Crystal record: YLuW2N6 (C2/c)

YLuW2N6 was built from YWN3 (C2/c) by replacing 50% of the Y by Lu in an ordered pattern.

How was it computed?
Structure relaxed by HSE06 in the program VASP. Also run on that structure: rSCAN (VASP). Relaxed separately: r2SCAN (VASP) and the machine-learned potential SevenNet-l3i5.

Computing times, on virtual CPUs of a shared Intel Xeon server
Method | k-points | One run
HSE06 (VASP) | 2×2×2 | 26 min on 16 CPUs
r2SCAN (VASP) | 3×3×4 | 5.6 min on 6 CPUs
rSCAN (VASP) | 3×3×4 | 9.1 min on 4 CPUs
RS-DDH (VASP) | 2×2×2 | 17 min on 16 CPUs
SevenNet-l3i5 | n/a | 2.1 s on 1 CPU
One run is the wall time to compute the 20-atom cell from scratch, at fixed geometry with those k-points, plus any analysis of its bands, orbitals and charges, which differs between methods. One run of RS-DDH (VASP) leaves out the run for its permittivity. Semilocal runs correct the energies, forces and stresses of HSE06 (VASP) for a coarse k-mesh, and a single run's time leaves them out.

Spin-orbit coupling is left out of the properties listed below, though the crystal holds W. The HSE06 k-mesh is coarse, which can put its gap about 0.1 eV off.

Where are the atoms?
The crystal is monoclinic, C2/c (No. 15), with a = 11.176 Å, b = 9.510 Å, c = 6.254 Å, β = 113.1°. Its sites are N 8f (0.1117, 0.109, 0.159), 8f (0.3713, 0.254, 0.341), 8f (0.3538, 0.020, 0.591); Y 4e (0, 0.092, 3/4); Lu 4e (0, 0.283, 1/4); W 8f (0.2911, 0.089, 0.286). Y has 6 N at 2.28 to 2.46 Å; Lu has 6 N at 2.28 to 2.42 Å; W has 4 N at 1.77 to 1.93 Å.

What does the calculation predict?
Band gap (eV): HSE06 gives 3.21, r2SCAN gives 2.49, rSCAN gives 2.48
Formation energy (eV/atom): HSE06 gives −1.052, r2SCAN gives −1.217, SevenNet-l3i5 gives −1.052
Volume per atom (Å³): HSE06 gives 15.29, r2SCAN gives 15.30, SevenNet-l3i5 gives 15.71
Bulk modulus (GPa): SevenNet-l3i5 gives 101
Harmonic-mean electron mass (m_e): r2SCAN gives 1.406
Harmonic-mean hole mass (m_e): r2SCAN gives 0.92

In HSE06 the gap is indirect.

What is known of its stability?
At 0 K, SevenNet-l3i5 finds no imaginary vibration in a supercell of 40 atoms. Its HSE06 energy of mixing from YWN3 and LuWN3 in the C2/c structure is +9 meV/atom.